Relaxed structures: Pt3Al

The amount of Ge in Pt3Al was varied, by putting it in place of one Pt atom (site 1 of 2) in cells of 32 and 8 atoms. In each cell the atoms and the lattice relaxed.

Ge substituting for Pt (site 1 of 2) in Pt3Al (I4/mcm), 4.17% Ge, relaxed in r2SCAN (our DFT code) (doubtful: the cell's symmetry or starting geometry may have kept it from a lower structure):
{"group": "I4/mmm", "cell": {"a": 7.816, "c": 15.411}, "sites": [["Al", "8f", 0.25, 0.25, 0.25], ["Al", "8h", 0.2374, 0.2374, 0], ["Ge", "2b", 0, 0, 0.5], ["Pt", "2a", 0, 0, 0], ["Pt", "4c", 0, 0.5, 0], ["Pt", "4d", 0, 0.5, 0.25], ["Pt", "4e", 0, 0, 0.2523], ["Pt", "16n", 0, 0.2472, 0.3802], ["Pt", "16n", 0, 0.2509, 0.1261]]}

Ge substituting for Pt (site 1 of 2) in Pt3Al (I4/mcm), 4.17% Ge, relaxed in PBEsol (our DFT code):
{"group": "I4/mmm", "cell": {"a": 7.784, "c": 15.359}, "sites": [["Al", "8f", 0.25, 0.25, 0.25], ["Al", "8h", 0.2379, 0.2379, 0], ["Ge", "2b", 0, 0, 0.5], ["Pt", "2a", 0, 0, 0], ["Pt", "4c", 0, 0.5, 0], ["Pt", "4d", 0, 0.5, 0.25], ["Pt", "4e", 0, 0, 0.2522], ["Pt", "16n", 0, 0.2475, 0.3799], ["Pt", "16n", 0, 0.2508, 0.1261]]}

Ge substituting for Pt (site 1 of 2) in Pt3Al (I4/mcm), 4.17% Ge, relaxed in HSE06 (our DFT code) (doubtful: the cell's symmetry or starting geometry may have kept it from a lower structure):
{"group": "I4/mmm", "cell": {"a": 7.797, "c": 15.373}, "sites": [["Al", "8f", 0.25, 0.25, 0.25], ["Al", "8h", 0.2368, 0.2368, 0], ["Ge", "2b", 0, 0, 0.5], ["Pt", "2a", 0, 0, 0], ["Pt", "4c", 0, 0.5, 0], ["Pt", "4d", 0, 0.5, 0.25], ["Pt", "4e", 0, 0, 0.2521], ["Pt", "16n", 0, 0.2469, 0.3804], ["Pt", "16n", 0, 0.251, 0.1258]]}

Ge substituting for Pt (site 1 of 2) in Pt3Al (I4/mcm), 4.17% Ge, relaxed in HSE12s (our DFT code) (doubtful: the cell's symmetry or starting geometry may have kept it from a lower structure):
{"group": "I4/mmm", "cell": {"a": 7.785, "c": 15.337}, "sites": [["Al", "8f", 0.25, 0.25, 0.25], ["Al", "8h", 0.2365, 0.2365, 0], ["Ge", "2b", 0, 0, 0.5], ["Pt", "2a", 0, 0, 0], ["Pt", "4c", 0, 0.5, 0], ["Pt", "4d", 0, 0.5, 0.25], ["Pt", "4e", 0, 0, 0.2521], ["Pt", "16n", 0, 0.2468, 0.3806], ["Pt", "16n", 0, 0.2511, 0.1258]]}

Ge substituting for Pt (site 1 of 2) in Pt3Al (I4/mcm), 16.7% Ge, relaxed in r2SCAN (our DFT code):
{"group": "I-42m", "cell": {"a": 5.557, "c": 7.83}, "sites": [["Al", "4c", 0, 0.5, 0], ["Ge", "2b", 0, 0, 0.5], ["Pt", "2a", 0, 0, 0], ["Pt", "8i", 0.2281, 0.2281, 0.7155]]}

Ge substituting for Pt (site 1 of 2) in Pt3Al (I4/mcm), 16.7% Ge, relaxed in PBEsol (our DFT code):
{"group": "I-42m", "cell": {"a": 5.526, "c": 7.778}, "sites": [["Al", "4c", 0, 0.5, 0], ["Ge", "2a", 0, 0, 0], ["Pt", "2b", 0, 0, 0.5], ["Pt", "8i", 0.2305, 0.2305, 0.7785]]}

Ge substituting for Pt (site 1 of 2) in Pt3Al (I4/mcm), 16.7% Ge, relaxed in LDA (GPAW):
{"group": "I-42m", "cell": {"a": 5.49, "c": 7.727}, "sites": [["Al", "4c", 0, 0.5, 0], ["Ge", "2b", 0, 0, 0.5], ["Pt", "2a", 0, 0, 0], ["Pt", "8i", 0.2302, 0.2302, 0.7208]]}

Ge substituting for Pt (site 1 of 2) in Pt3Al (I4/mcm), 16.7% Ge, relaxed in HSE06 (our DFT code):
{"group": "I-42m", "cell": {"a": 5.538, "c": 7.803}, "sites": [["Al", "4c", 0, 0.5, 0], ["Ge", "2b", 0, 0, 0.5], ["Pt", "2a", 0, 0, 0], ["Pt", "8i", 0.2287, 0.2287, 0.7188]]}

Ge substituting for Pt (site 1 of 2) in Pt3Al (I4/mcm), 16.7% Ge, relaxed in HSE12s (our DFT code):
{"group": "I-42m", "cell": {"a": 5.534, "c": 7.783}, "sites": [["Al", "4c", 0, 0.5, 0], ["Ge", "2a", 0, 0, 0], ["Pt", "2b", 0, 0, 0.5], ["Pt", "8i", 0.2281, 0.2281, 0.7824]]}
